Relaxed structures: Mg3ZnF8

In Mg3ZnF8, every Zn atom was replaced by Cd or Hg. Each began in the structure of Mg3ZnF8, and the atoms and the lattice relaxed within its symmetry.

Mg3CdF8 (C2/m), held on the lattice of Mg3ZnF8, relaxed in PBEsol (Quantum ESPRESSO):
{"group": "C2/m", "cell": {"a": 9.308, "b": 6.16, "c": 4.657, "beta": 90.16}, "sites": [["Cd", "2d", 0, 0.5, 0.5], ["F", "4i", 0.1396, 0.5, 0.8681], ["F", "4i", 0.1442, 0, 0.8137], ["F", "8j", 0.1171, 0.2236, 0.3191], ["Mg", "2c", 0, 0, 0.5], ["Mg", "4e", 0.25, 0.25, 0]]}
